HfFeIrIn (F-43m)

HfFeIrIn was modelled from TiFeIrIn (F-43m) by replacing Ti by Hf.

Method
Our DFT code relaxed the cell in r2SCAN, with our DFT code's soft PAW datasets, plane waves to 500 eV, Gaussian smearing of 0.1 eV. That geometry also served for RPA@r2SCAN (VASP). A copy was also relaxed with PBEsol (our DFT code) and the machine-learned potential PET-OMat-S.

Computing times, on virtual CPUs of a shared Intel Xeon server
Method | k-points | One run
r2SCAN (our DFT code) | 10×10×10 | 89 s on 1 CPU
r2SCAN (VASP) | 10×10×10 | not given
PBEsol (our DFT code) | 10×10×10 | 62 s on 1 CPU
SCAN (VASP) | 10×10×10 | not given
HSE06 (our DFT code) | 8×8×8 | 2.4 min on 4 CPUs
RPA@r2SCAN (VASP) | n/a | not given
PET-OMat-S | n/a | under 1 s on 1 CPU
PBEsol+DMFT (w2dynamics) | 16×16×16 | not given
One run is the wall time to compute the 4-atom cell from scratch, at fixed geometry with those k-points, plus any analysis of its bands, orbitals and charges, which differs between methods. The RPA's time for a cell covers about twenty starts of its program, on the primitive cell and several k-meshes, which count as one run. DMFT's k-points and times are for primitive cells, which can have fewer atoms, and one run covers its bands and all the iterations of its loop.

The properties listed below are for a state with no moment on Fe. The RPA's numerical error is about 5 meV per atom in a crystal with a clear gap and 15 in one without, or at times three times that, so it doesn't resolve smaller differences. Its formation energies count from magnetic elements whose own energies can be 0.1 to 0.2 eV per atom off. The density of states is a broadened average over interpolated bands, and can be 20% or more from the value at the Fermi level itself.

Properties
Property | r2SCAN | PBEsol | RPA@r2SCAN | PET-OMat-S
Formation energy (eV/atom) | −0.361 | −0.399 | −0.455 | −0.382
Volume per atom (Å³) | 15.95 | 15.68 | n/a | 16.30
Bulk modulus (GPa) | n/a | 204 | n/a | 168
Density of states at E_F (states/eV per atom) | 0.17 | 0.26 | n/a | n/a
Shear modulus (GPa) | n/a | 98 | n/a | 79
Debye temperature from elasticity (K) | n/a | 348 | n/a | 314
Highest phonon at Γ (cm⁻¹) | 220 | 213 | n/a | 197

It has no band gap in r2SCAN, and the states at the Fermi level are mainly Fe d. Dynamical mean-field theory (PBEsol+DMFT in w2dynamics; U = 6.6 eV and J = 0.82 eV on Fe d) describes the paramagnet at 600 K. Such results depend on U and J. The paramagnet is a Fermi liquid. It has a mass enhancement of 1.7 and no large unscreened d moment.

Stability
At 0 K, r2SCAN finds no imaginary vibration at the zone centre.

Structure
data_HfFeIrIn
_symmetry_space_group_name_H-M 'F-43m'
_symmetry_Int_Tables_number 216
_cell_length_a 6.343
_cell_length_b 6.343
_cell_length_c 6.343
_cell_angle_alpha 90
_cell_angle_beta 90
_cell_angle_gamma 90
loop_
_atom_site_label
_atom_site_fract_x
_atom_site_fract_y
_atom_site_fract_z
Hf1 0 0 0
Fe1 0.25 0.25 0.25
In1 0 0 0.5
Ir1 0.25 0.25 0.75